Relaxed structures from a DFT study of Si on F's site in CaF2 (Fm-3m)

They can include metastable forms and reference structures, such as a clean host or a free molecule. Learned potentials proposed many of the starting structures, and made any amorphous part.

A periodic cell (Ca39F77Si, charge +4, atomic moments summing to 0.6 μB), relaxed in r2SCAN:
117
Lattice="-8.1575 5.4383 8.1575 -8.1575 -8.1575 5.4383 8.1575 5.4383 8.1575" pbc="T T T"
F -1.379 -1.408 1.361
Ca -2.786 -0.076 2.702
F 1.188 1.167 2.726
F -4.029 -4.017 3.905
F -4.123 -1.386 4.059
F -1.374 -1.379 4.059
F -4.103 1.328 4.063
F -1.379 1.289 4.139
Ca -5.327 -5.338 5.043
Ca -2.703 -2.696 5.37
Ca -5.468 -0.049 5.378
Ca -0.106 -0.114 5.54
Ca -2.791 2.663 5.48
Ca 2.842 2.846 5.79
F 1.359 1.364 6.616
F -4.105 -4.114 6.651
F 1.34 4.151 6.721
F -6.774 -1.672 6.767
F -4.051 -1.364 6.766
F -1.394 -1.402 6.831
F -6.813 1.209 6.77
F -4.108 1.296 6.778
F -1.372 1.335 6.81
F -6.838 3.992 6.784
F -4.114 4.023 6.799
F -1.365 4.03 6.766
F -6.741 -4.974 6.91
F 4.139 4.161 6.921
Si -5.765 -5.79 8.132
Ca -8.744 -5.44 8.145
Ca -5.244 -2.613 8.143
Ca -5.475 2.595 8.079
Ca -0.016 2.699 8.134
Ca -2.669 5.323 8.065
Ca -8.137 -0.092 8.153
Ca -2.713 0.011 8.169
F -6.719 -4.929 9.342
F 1.321 4.098 9.446
F -6.766 -1.626 9.503
F -9.515 -1.374 9.513
F -1.355 -1.354 9.525
F -4.051 -1.345 9.523
F -9.501 1.306 9.495
F -6.813 1.263 9.509
F -1.344 1.347 9.505
F 1.347 1.348 9.461
F -4.097 1.36 9.513
F -6.855 4.009 9.452
F -4.026 4.032 9.451
F -1.36 4.059 9.482
F 4.051 4.075 9.502
F -4.094 -4.091 9.614
F -9.535 -4.026 9.569
Ca -10.853 -0.011 10.814
Ca -2.675 2.649 10.845
Ca 2.684 2.77 10.778
Ca -0.075 5.451 10.83
Ca -2.694 -2.674 10.913
Ca -5.451 0 10.89
Ca -0.021 -0.017 10.864
Ca -8.223 2.638 10.873
Ca -5.43 4.829 10.881
Ca -8.241 -2.641 10.959
F -4.92 6.857 12.076
F -1.353 -1.373 12.238
F -6.832 -1.315 12.234
F -4.109 -1.343 12.219
F -9.538 1.329 12.23
F -1.372 1.334 12.205
F -6.806 1.387 12.238
F -4.109 1.384 12.226
F 1.336 1.402 12.239
F -1.397 4.099 12.2
F 1.303 4.088 12.168
F -1.64 6.822 12.239
F 1.259 6.766 12.215
F -12.186 -1.408 12.279
F -9.539 -1.364 12.26
F -4.02 4.047 12.312
F -6.86 4.064 12.323
Ca -2.787 -0.002 13.53
Ca -0.088 2.771 13.462
Ca -5.47 -2.643 13.632
Ca -8.182 0.03 13.593
Ca -0.028 8.092 13.586
Ca -5.453 2.653 13.688
Ca -2.658 5.343 13.699
F -1.377 -1.439 14.881
F -9.511 1.402 14.947
F -1.382 1.41 14.876
F -4.024 6.774 14.881
F -1.393 9.449 14.914
F -9.809 -1.346 14.956
F -6.905 -1.345 14.953
F -4.095 -1.35 14.962
F -6.815 1.347 14.982
F -4.066 1.335 14.98
F -1.34 4.028 14.959
F -6.817 4.075 15.009
F -4.097 4.069 14.992
F -1.332 6.731 14.972
F -13.105 -1.331 15.076
Ca -0.107 10.737 16.218
Ca -5.477 -0.02 16.334
Ca -10.765 0.189 16.308
Ca -2.789 2.749 16.345
Ca -5.454 5.402 16.332
Ca -2.686 8.114 16.343
Ca -8.131 2.725 16.362
F -4.097 6.781 17.597
F -6.812 1.329 17.694
F -4.076 1.326 17.686
F -9.512 1.39 17.691
F -4.107 4.061 17.718
F -6.787 4.068 17.764
Ca -5.459 2.646 19.046
F -6.799 4.035 20.578

A periodic cell (Ca20F39Si, charge -3), relaxed in r2SCAN:
60
Lattice="-2.7192 5.4383 8.1575 8.1575 5.4383 2.7192 -8.1575 5.4383 -2.7192" pbc="T T T"
F -4.053 4.074 -1.307
Ca -5.537 5.554 -0.147
Ca -2.629 2.519 0.044
Ca -2.69 8.085 0.044
Ca -0.137 10.617 0.028
Ca -0.065 5.082 0.323
Si 0.929 2.078 0.751
F 1.475 6.69 1.075
F -4.19 4.131 1.326
F -4.107 6.781 1.31
F -1.466 6.648 1.373
F 4.09 6.796 1.408
F -4.071 9.433 1.39
F 1.344 9.352 1.39
F -6.754 6.853 1.497
F -1.31 9.199 1.466
F -1.679 3.805 1.62
F 0.304 5.165 2.576
Ca 2.701 5.379 2.73
Ca -2.709 10.767 2.681
Ca -2.771 5.367 2.765
Ca 0.007 7.953 2.781
Ca -5.35 8.107 2.827
Ca 0.012 2.95 3.115
F 5.907 5.783 3.195
F -1.378 12.221 3.87
F -4.115 6.651 3.984
F 1.504 6.834 4.032
F -1.318 9.523 4.025
F 1.353 9.563 3.98
F -1.486 6.742 4.121
F -9.448 9.73 4.133
F 4.023 6.84 4.242
F -3.948 9.375 4.173
F -6.694 9.506 4.192
F -3.926 12.077 4.176
F -1.451 4.148 4.339
F 1.529 4.129 4.397
Ca 0.041 10.897 5.346
Ca 2.695 8.239 5.362
Ca -2.714 13.497 5.437
Ca 0.078 5.577 5.482
Ca -5.252 10.747 5.522
Ca -2.403 8.228 5.728
F -0.119 7.933 5.801
F -0.967 12.637 6.432
F -3.864 6.681 6.526
F 1.529 9.725 6.714
F -1.517 10.105 6.684
F 1.737 6.63 6.776
F 4.085 9.381 6.804
F -6.522 12.191 6.765
F -4.112 9.385 6.92
F -3.841 12.09 6.918
F 1.477 12.269 6.928
Ca 0.563 8.129 7.982
Ca 2.793 10.896 8.207
Ca 0.064 13.647 8.158
F 4.053 9.309 9.457
F 1.416 9.552 9.527

A periodic cell (Ca39F77Si, charge -3), relaxed in r2SCAN:
117
Lattice="-8.1575 5.4383 8.1575 -8.1575 -8.1575 5.4383 8.1575 5.4383 8.1575" pbc="T T T"
Ca -2.65 0 2.593
F -3.83 -3.92 3.964
F -3.963 -1.282 4.053
F -1.28 -1.342 4.052
F -4.06 1.401 4.079
F -1.417 1.389 4.081
F 1.353 1.394 4.188
Ca -5.074 -5.375 5.198
Ca -2.651 -2.642 5.416
Ca -5.375 0.023 5.391
Ca 0.035 0.006 5.409
Ca -2.764 2.72 5.492
Ca 2.775 2.662 5.49
Si -7.401 -6.189 6.164
F -6.68 -1.329 6.648
F -4.085 -3.985 6.75
F -1.314 -1.328 6.724
F -4.027 -1.336 6.783
F -6.769 1.359 6.787
F -4.062 1.358 6.831
F -1.338 1.364 6.796
F 4.067 4.039 6.775
F -4.084 4.061 6.842
F 1.378 1.335 6.852
F -1.327 4.047 6.879
F 1.388 4.077 6.88
F -7.858 -3.01 7.94
Ca -8.118 -0.142 8.105
Ca -5.521 -2.737 8.165
Ca -2.687 -0.01 8.167
Ca -5.427 2.72 8.163
Ca 0.032 2.708 8.193
Ca -2.644 5.377 8.209
Ca -8.204 -5.209 8.485
F -1.496 -1.499 9.308
F -4.05 -4.111 9.465
F -9.498 -1.364 9.546
F -4.124 -1.367 9.471
F -9.449 1.25 9.47
F -6.746 1.31 9.497
F -4.03 1.375 9.53
F 1.376 1.439 9.529
F -6.81 3.962 9.477
F 4.063 4.036 9.532
F -4.076 4.088 9.541
F 1.385 4.115 9.489
F -6.742 -1.305 9.587
F -1.308 1.305 9.552
F -9.504 3.801 9.62
F -1.326 4.039 9.575
F -9.642 -3.997 9.747
F -6.645 -4.075 9.765
Ca -5.605 5.618 10.677
Ca -2.725 -2.766 10.806
Ca -10.838 -0.019 10.824
Ca -8.098 -2.688 10.902
Ca -5.368 0.012 10.889
Ca -8.082 2.647 10.891
Ca -2.676 2.695 10.928
Ca 2.768 2.752 10.87
Ca 0.053 5.412 10.893
Ca 0.265 0.072 11.12
F -1.214 -1.486 11.835
F -4.044 -1.365 12.142
F 1.518 4.255 12.116
F -11.942 -1.495 12.221
F -9.418 1.334 12.233
F -6.719 1.349 12.241
F -1.326 1.348 12.246
F -4.028 4.045 12.23
F -6.75 4.103 12.191
F -4.092 6.773 12.198
F -1.368 6.753 12.207
F 1.376 6.853 12.219
F -9.395 -1.372 12.261
F -6.711 -1.352 12.27
F -4.001 1.315 12.286
F -1.274 4.029 12.278
F 1.493 1.739 12.373
Ca -2.454 -0.26 13.511
Ca 0.024 8.098 13.534
Ca -5.305 -2.689 13.613
Ca -8.107 -0.022 13.603
Ca -5.393 2.745 13.585
Ca -2.721 5.396 13.563
Ca -0.052 2.467 13.845
F -2.391 -2.503 13.868
F -1.442 9.292 14.773
F -12.095 -1.345 14.905
F -9.553 1.344 14.906
F -6.859 1.367 14.929
F -1.437 4.044 14.928
F -6.789 4.079 14.93
F -1.314 6.701 14.929
F 1.347 9.508 14.87
F -9.444 -1.376 14.967
F -6.751 -1.355 14.964
F -4.083 -1.207 15.032
F -4.105 4.136 14.958
F -4.049 6.764 14.954
F -1.709 1.187 15.087
F -4.241 1.503 15.051
Ca -0.215 10.536 16.226
Ca -10.885 -0.014 16.289
Ca -5.434 0.07 16.326
Ca -8.185 2.702 16.279
Ca -2.731 2.712 16.336
Ca -2.716 8.118 16.299
Ca -5.467 5.406 16.413
F -9.488 1.278 17.6
F -6.945 4.019 17.624
F -4.037 4.043 17.62
F -4.029 6.788 17.621
F -6.802 1.393 17.664
F -4.122 1.379 17.76
Ca -5.424 2.829 19.07
F -5.641 5.15 19.336

A periodic cell (Ca20F39Si, charge -3), relaxed in r2SCAN:
60
Lattice="-2.7192 5.4383 8.1575 8.1575 5.4383 2.7192 -8.1575 5.4383 -2.7192" pbc="T T T"
F -4.136 4.125 -1.325
Ca -5.588 5.602 -0.144
Ca -2.719 8.083 0.126
Ca -2.615 2.79 0.225
Si 0.803 2.015 0.736
F -4.104 4.189 1.341
F 1.322 9.377 1.343
F -1.481 9.681 1.3
F -1.321 4.479 1.421
F -4.192 6.795 1.388
F 1.113 6.706 1.48
F -6.833 6.864 1.488
F 4.018 6.921 1.521
F -4.132 9.485 1.465
F 4.283 4.1 1.584
F -1.551 7.042 1.658
Ca 2.693 5.39 2.646
Ca -5.461 8.211 2.763
Ca -0.018 8.219 2.804
Ca -2.737 10.938 2.792
Ca -2.747 5.496 2.856
Ca -0.22 2.754 3.023
F 3.994 6.628 4.033
F -1.324 9.622 3.954
F 1.411 9.57 4.035
F 1.293 4.181 4.121
F -4.162 6.844 4.117
F 1.393 6.835 4.106
F -9.373 9.26 4.121
F -6.782 9.549 4.121
F -1.38 4.18 4.201
F -1.232 6.976 4.226
F -4.048 9.51 4.16
F -4.156 12.196 4.198
F -1.352 12.138 4.311
F 5.725 7.825 5.173
Ca 2.879 8.147 5.351
Ca -2.727 13.551 5.439
Ca -5.434 10.819 5.524
Ca 0.064 10.86 5.484
Ca -0.097 5.489 5.57
Ca -2.779 7.915 5.697
F -2.464 5.692 5.823
F -1.221 9.347 6.459
F 1.607 9.581 6.628
F 1.399 6.837 6.751
F -4.115 9.431 6.814
F 4.082 9.514 6.833
F -1.392 12.177 6.816
F -6.659 12.272 6.798
F 1.394 12.287 6.85
F -4.412 6.664 7.014
F -4.009 12.069 6.967
Ca -2.773 15.999 7.966
Ca 0.411 8.386 8.121
Ca -2.457 10.559 8.084
Ca 2.682 10.892 8.222
Ca -0.026 13.414 8.262
F -0.132 10.608 8.395
F 3.993 9.241 9.461

A periodic cell (Ca20F39Si, charge -1, atomic moments summing to 0.9 μB), relaxed in r2SCAN:
60
Lattice="-2.7192 5.4383 8.1575 8.1575 5.4383 2.7192 -8.1575 5.4383 -2.7192" pbc="T T T"
Si -6.221 6.821 -1.431
F -4.169 3.791 -1.323
F -3.105 5.815 -0.356
Ca -2.698 2.67 -0.019
Ca -2.844 8.063 -0.019
Ca -0.091 10.827 0.004
Ca -5.191 5.173 0.307
F 1.349 4.25 1.161
F -1.342 4.141 1.335
F 1.248 9.409 1.334
F -4.155 9.481 1.308
F -1.483 9.522 1.313
F 4.059 6.673 1.358
F 1.315 6.803 1.356
F -1.373 6.871 1.356
F -6.823 6.8 1.452
F -3.921 3.875 1.552
F -4.166 6.799 1.65
Ca -0.089 2.739 2.669
Ca 2.66 5.377 2.661
Ca -2.69 5.482 2.727
Ca -5.525 8.204 2.739
Ca -0.032 8.171 2.693
Ca -2.795 10.873 2.678
F 4.004 6.723 4.025
F -1.374 6.834 4.011
F -9.568 9.586 4.047
F -1.383 9.559 3.998
F -1.373 4.137 4.078
F 1.291 4.095 4.054
F 1.336 6.776 4.086
F 6.652 6.861 4.148
F 1.354 9.418 4.096
F -6.859 9.604 4.092
F -4.161 9.569 4.066
F -4.108 12.218 4.057
F -1.425 12.287 4.058
F -4.088 6.826 4.161
Ca -0.038 10.991 5.331
Ca 2.751 8.078 5.447
Ca -2.771 8.216 5.367
Ca -2.724 13.655 5.407
Ca -0.023 5.495 5.455
Ca -5.545 10.889 5.554
F -1.339 6.968 6.58
F -1.479 9.729 6.597
F 1.479 9.729 6.599
F -3.963 12.345 6.662
F -4.063 6.793 6.822
F 1.401 6.933 6.843
F -4.112 9.475 6.751
F 4.084 9.538 6.821
F -1.337 12.315 6.763
F 1.338 12.318 6.846
Ca 0.012 8.574 7.753
Ca -2.846 10.962 8.089
Ca 2.745 10.927 8.155
Ca -0.072 13.604 8.161
F 1.397 9.455 9.37
F 4.018 9.514 9.509

A periodic cell (Ca39F77Si, charge -1, atomic moments summing to 0.9 μB), relaxed in r2SCAN:
117
Lattice="-8.1575 5.4383 8.1575 -8.1575 -8.1575 5.4383 8.1575 5.4383 8.1575" pbc="T T T"
F -1.416 -1.366 1.374
Ca -2.724 0.027 2.728
F -3.961 -3.863 3.902
F -4.086 -1.286 4.072
F -1.34 -1.339 4.077
F -4.092 1.396 4.089
F -1.399 1.377 4.101
F 1.311 1.328 4.214
Ca -5.39 -5.052 5.066
Ca -2.67 -2.676 5.438
Ca -5.461 0.026 5.427
Ca -0.003 -0.003 5.459
Ca -2.748 2.749 5.472
Ca 2.663 2.72 5.464
F -4.025 -4.08 6.684
F -6.789 -3.934 6.684
F -4.09 -1.366 6.775
F -6.801 -1.307 6.786
F -1.362 -1.342 6.809
F 1.341 1.347 6.845
F -6.822 1.382 6.788
F -4.103 1.369 6.8
F -1.386 1.362 6.794
F -6.831 4.12 6.788
F -4.114 4.116 6.844
F -1.415 4.097 6.829
F 1.321 4.084 6.792
F 4.042 4.069 6.79
Ca -5.444 -2.763 8.122
Ca -2.751 -0.016 8.147
Ca -0.026 2.722 8.137
Ca -8.184 -5.442 8.176
Ca -8.145 -0.008 8.162
Ca -5.494 2.696 8.163
Ca 8.108 5.409 8.161
Ca -2.836 5.431 8.33
F -9.552 -4.066 9.544
F -6.836 -4.081 9.502
F -4.112 -4.125 9.478
F -9.513 -1.357 9.507
F -6.803 -1.408 9.504
F -4.093 -1.422 9.495
F -1.392 -1.378 9.506
F -6.804 1.278 9.534
F -4.079 1.254 9.52
F -1.378 1.335 9.493
F -9.509 1.362 9.514
F 1.349 1.387 9.487
F -6.893 3.911 9.5
F -1.338 4.007 9.489
F 1.321 4.127 9.48
F 4.069 4.124 9.483
F -4.166 3.813 9.567
F -2.991 5.68 10.646
Ca -2.746 -2.76 10.85
Ca -0.04 0.007 10.825
Ca 2.695 2.845 10.781
Ca -0.121 5.482 10.848
Ca -8.191 -2.723 10.894
Ca -10.83 0.011 10.854
Ca -5.436 -0.045 10.865
Ca -8.158 2.703 10.886
Ca -2.684 2.687 10.884
Ca -5.146 5.121 11.25
F 1.376 -1.215 12.08
F 1.278 1.546 12.075
F -9.517 -1.359 12.213
F -6.804 -1.368 12.226
F -4.076 -1.4 12.23
F -1.373 -1.384 12.214
F -6.777 1.328 12.244
F -4.092 1.269 12.244
F -1.369 1.337 12.243
F -9.496 1.366 12.243
F 1.356 4.162 12.202
F 1.336 6.827 12.233
F -12.179 -1.23 12.259
F -6.772 3.974 12.332
F -1.316 4.072 12.252
F -1.329 6.842 12.31
F -3.91 3.818 12.507
F -4.137 6.785 12.501
Ca -5.465 -2.695 13.583
Ca -8.16 0.011 13.575
Ca -2.715 -0.021 13.595
Ca -0.027 2.767 13.584
Ca -2.672 5.442 13.635
Ca -0.009 8.186 13.598
Ca -5.441 2.621 13.693
Si -14.218 -1.394 14.94
F -9.481 -1.249 14.851
F -1.406 9.496 14.944
F -6.806 -1.351 14.957
F -4.111 -1.353 14.96
F -1.416 -1.361 14.958
F -6.81 1.328 14.993
F -4.066 1.324 14.998
F -9.52 1.384 14.953
F -1.368 1.37 14.965
F -6.808 4.051 14.97
F -4.094 4.067 15.044
F -1.361 4.077 14.98
F -4.08 6.785 15.033
F -1.352 6.797 14.989
Ca -10.979 -0.155 16.325
Ca -5.459 -0.008 16.347
Ca -8.188 2.695 16.325
Ca -2.73 2.716 16.339
Ca -5.449 5.434 16.333
Ca -2.738 8.15 16.318
F -6.823 4.081 17.634
F -9.559 1.335 17.657
F -6.806 1.385 17.695
F -4.106 1.384 17.71
F -4.076 4.093 17.721
F -4.098 6.813 17.669
Ca -5.445 2.766 19.08

A periodic cell (Ca20F39Si, charge +1), relaxed in r2SCAN:
60
Lattice="-2.7192 5.4383 8.1575 8.1575 5.4383 2.7192 -8.1575 5.4383 -2.7192" pbc="T T T"
F -4.134 4.14 -1.157
Ca -2.712 2.705 0.024
Ca -0.074 5.488 -0.003
Ca -2.752 8.153 -0.004
Ca -5.473 5.284 0.388
F 1.292 4.072 1.338
F 4.042 4.113 1.348
F -6.854 6.802 1.297
F -4.077 6.762 1.337
F -4.094 9.508 1.32
F -1.394 9.482 1.343
F -1.382 4.09 1.36
F -1.405 6.802 1.382
F 1.332 6.804 1.353
F 1.315 9.514 1.437
F -4.038 4.002 1.499
Ca -0.048 2.778 2.743
Ca 2.697 5.472 2.721
Ca -5.424 8.15 2.664
Ca -2.719 10.861 2.689
Ca -2.698 5.429 2.778
Ca -0.038 8.109 2.751
F 1.348 4.079 4.043
F -4.093 6.802 4.047
F -6.692 9.442 3.977
F -9.663 9.496 4.035
F -4.041 9.491 4.028
F -1.371 9.524 4.048
F -1.416 12.261 4.041
F -1.367 4.078 4.101
F -1.361 6.783 4.139
F 1.366 6.769 4.113
F 4.104 6.78 4.068
F 6.903 6.794 4.069
F -4.117 12.188 4.057
F 1.275 9.43 4.179
Ca -2.75 8.167 5.406
Ca -5.394 10.79 5.367
Ca -0.082 10.955 5.405
Ca -2.787 13.575 5.416
Ca 0.006 5.411 5.487
Ca 2.72 8.124 5.477
Si -8.263 11.261 5.848
F -1.461 9.635 6.719
F 1.367 9.665 6.729
F -6.825 12.185 6.686
F 1.322 12.274 6.747
F -4.108 6.796 6.775
F -1.399 6.892 6.848
F 1.296 6.984 6.829
F -4.128 9.491 6.784
F 4.05 9.518 6.83
F -4.157 12.219 6.783
F -1.408 12.277 6.798
Ca -0.037 8.544 8.021
Ca 2.691 10.939 8.125
Ca -0.017 13.635 8.124
F 3.962 9.489 9.485
F 1.338 12.291 9.494
Ca 5.259 10.798 10.804

A periodic cell (Ca20F39Si, charge +3), relaxed in r2SCAN:
60
Lattice="-2.7192 5.4383 8.1575 8.1575 5.4383 2.7192 -8.1575 5.4383 -2.7192" pbc="T T T"
F -4.264 6.766 -1.373
Ca -2.903 2.735 -0.254
Ca -2.841 8.128 0.01
Ca -5.369 5.338 0.058
Si 0.019 2.687 0.438
F -3.863 4.077 1.304
F 3.96 4.103 1.344
F 1.322 6.604 1.323
F -6.739 6.72 1.332
F 1.321 9.549 1.33
F -0.939 3.818 1.432
F -1.398 6.727 1.357
F -4.105 6.773 1.397
F -4.106 9.494 1.391
F -1.414 9.497 1.358
F -0.448 1.366 1.46
F 1.365 2.987 1.456
Ca 0.001 8.116 2.736
Ca -2.765 5.538 2.812
Ca 2.817 5.498 2.788
Ca -5.403 8.138 2.783
Ca -2.764 10.724 2.81
Ca -0.026 2.742 3.359
F 1.439 6.813 4.035
F 4.376 6.774 4.027
F -9.548 9.423 3.959
F -6.839 9.491 4.04
F 1.412 9.472 4.031
F -4.098 12.18 4.012
F -1.446 4.172 4.125
F 1.422 4.164 4.104
F -1.445 12.143 4.073
F -4.077 6.82 4.176
F -1.347 6.828 4.211
F -4.09 9.465 4.156
F -1.348 9.457 4.155
Ca 2.839 8.145 5.338
Ca 0.028 10.813 5.424
Ca -5.512 10.866 5.368
Ca -2.852 13.563 5.363
Ca 0.023 5.481 5.478
Ca -2.737 8.163 5.522
F 1.454 6.798 6.676
F -6.904 9.518 6.701
F 1.479 9.528 6.663
F 4.073 9.528 6.737
F 1.319 12.224 6.742
F -4.242 12.279 6.731
F -1.412 12.261 6.679
F -4.192 9.624 6.806
F -4.176 6.643 6.886
F -1.244 9.6 6.968
F -1.242 6.65 7.178
Ca 0.326 8.183 7.964
Ca -2.809 11.11 7.967
Ca -2.803 15.957 7.98
Ca 2.673 10.868 8.103
Ca -0.056 13.558 8.077
F 3.924 9.402 9.432
F 1.269 12.225 9.431

A periodic cell (Ca39F77Si, charge +3), relaxed in r2SCAN:
117
Lattice="-8.1575 5.4383 8.1575 -8.1575 -8.1575 5.4383 8.1575 5.4383 8.1575" pbc="T T T"
F -1.39 -1.282 1.345
Ca -2.777 -0.092 2.802
F -3.951 -4.025 3.991
F -4.087 -1.386 4.108
F -1.343 -1.355 4.102
F -4.083 1.345 4.07
F -1.435 1.298 4.148
F 1.426 1.297 4.099
Ca -5.098 -5.414 5.24
Ca -5.418 -0.015 5.431
Ca -2.675 -2.697 5.465
Ca 0.011 -0.074 5.534
Ca -2.796 2.713 5.511
Ca 2.796 2.713 5.497
F -6.785 3.931 6.722
F -4.155 -4.047 6.773
F -6.792 -1.626 6.751
F -4.055 -1.336 6.815
F -6.797 1.236 6.775
F -4.092 1.348 6.806
F -1.354 1.365 6.806
F 1.365 1.363 6.807
F -4.09 4.078 6.823
F -1.349 4.08 6.781
F 1.365 4.08 6.762
F 4.097 4.077 6.814
F -8.601 -6.781 6.919
F -6.78 -5.172 6.916
F -1.346 -1.371 6.86
Ca -8.156 -0.018 8.134
Ca -5.426 2.69 8.148
Ca -2.689 5.425 8.136
Ca -5.327 -2.637 8.227
Ca -2.693 0.013 8.18
Ca 0.007 2.726 8.155
Ca -8.177 -5.415 8.834
F -4.072 -4.095 9.506
F -6.733 -3.977 9.546
F -9.502 -1.333 9.481
F -6.789 -1.317 9.48
F -4.047 -1.335 9.531
F -9.483 1.407 9.488
F -6.822 1.435 9.49
F -4.08 1.367 9.492
F -4.085 4.086 9.509
F -1.353 4.087 9.474
F 1.37 4.087 9.474
F 4.082 4.089 9.521
F -6.785 4.249 9.512
F -9.6 -3.988 9.596
F -1.343 -1.352 9.602
F -1.345 1.361 9.555
F 1.34 1.357 9.594
Ca -2.735 -2.769 10.842
Ca -10.794 0.035 10.821
Ca -5.5 0.044 10.825
Ca 2.746 2.75 10.833
Ca -2.746 2.761 10.804
Ca 0.011 5.501 10.777
Ca -8.15 -2.623 10.94
Ca -0.031 0.023 10.905
Ca -8.149 2.745 10.895
Ca -5.339 5.353 10.963
F -12.124 -1.384 12.147
F -1.391 4.174 12.132
F 1.374 4.156 12.145
F -4.158 -1.371 12.154
F -9.495 -1.32 12.236
F -6.794 -1.325 12.237
F -9.482 1.386 12.234
F -6.805 1.39 12.233
F -4.168 1.406 12.159
F -4.064 6.792 12.238
F -1.367 6.791 12.19
F 1.386 6.789 12.189
F -1.467 1.462 12.252
F -6.784 4.081 12.272
F -4.057 4.05 12.267
F -1.456 -1.504 12.353
F 1.486 1.447 12.37
F -14.815 -1.514 12.587
Ca -2.962 0.026 13.362
Ca -0.039 2.964 13.357
Ca 0.005 8.056 13.513
Ca -5.433 -2.734 13.57
Ca -8.139 0.04 13.598
Ca -5.451 2.734 13.627
Ca -2.735 5.441 13.596
Si 0.016 -0.021 14.05
F -12.364 -1.373 14.933
F -3.825 -1.359 14.923
F -9.547 -1.333 14.918
F -6.707 -1.336 14.921
F -3.917 1.37 14.917
F -1.375 3.935 14.901
F -1.357 6.706 14.94
F -1.397 9.36 14.863
F -9.524 1.365 14.963
F -6.743 1.362 14.973
F -6.797 4.064 15.039
F -4.097 4.094 14.98
F -4.078 6.781 14.967
F -0.939 1.08 15.052
Ca -0.036 10.536 16.122
Ca -10.877 -0.005 16.308
Ca -5.397 -0.002 16.311
Ca -2.739 8.115 16.309
Ca -8.148 2.698 16.369
Ca -2.791 2.8 16.376
Ca -5.459 5.444 16.36
F -9.518 1.342 17.657
F -6.776 1.345 17.664
F -4.081 1.356 17.671
F -4.097 4.093 17.685
F -4.08 6.799 17.661
F -6.81 4.085 17.846
Ca -5.413 2.674 19.036

A periodic cell (Ca20F39Si, charge +3), relaxed in r2SCAN:
60
Lattice="-2.7192 5.4383 8.1575 8.1575 5.4383 2.7192 -8.1575 5.4383 -2.7192" pbc="T T T"
Si -6.525 6.915 -1.547
F -4.824 6.973 -1.459
F -4.069 4.216 -1.307
Ca -2.591 2.74 0.016
Ca -0.243 10.592 0.033
Ca -2.806 8.184 0.102
Ca -5.405 5.115 0.292
F 1.477 3.15 1.288
F -4.118 6.727 1.287
F -6.813 6.818 1.268
F -1.197 4.144 1.406
F 1.374 6.544 1.362
F -1.391 6.833 1.426
F 1.324 9.381 1.426
F -4.124 9.528 1.37
F -3.895 4.004 1.461
F -1.457 9.442 1.456
Ca -5.47 8.176 2.682
Ca -2.692 5.498 2.793
Ca 2.832 5.55 2.797
Ca -0.016 8.084 2.807
Ca -2.726 10.877 2.763
Ca -0.253 2.802 2.97
F 1.333 4.114 3.959
F -4.05 6.903 4.028
F -4.109 9.539 4.046
F 1.44 6.789 4.128
F 4.213 6.813 4.088
F 6.93 6.806 4.104
F -6.818 9.543 4.068
F -1.346 9.567 4.108
F -9.556 9.662 4.134
F -4.093 12.234 4.127
F -1.423 4.175 4.217
F 1.306 9.403 4.167
F -1.476 12.281 4.155
F -1.323 6.846 4.346
Ca 0.085 5.415 5.441
Ca 2.865 8.135 5.437
Ca -2.762 8.288 5.386
Ca -5.432 10.817 5.37
Ca -0.032 11.015 5.385
Ca -2.819 13.639 5.497
F 1.651 9.857 6.55
F -3.861 6.794 6.811
F 1.379 6.903 6.815
F -4.066 9.547 6.784
F -1.328 9.622 6.822
F 4.125 9.572 6.849
F -4.385 12.248 6.832
F -1.464 12.336 6.829
F 1.306 12.342 6.78
F -1.175 6.933 7.634
Ca 0.426 8.674 7.74
Ca -2.854 11.01 8.092
Ca 2.821 11.064 8.137
Ca -0.012 13.61 8.182
F 3.909 9.463 9.526
F 1.329 9.645 9.475
F 1.449 12.351 9.532
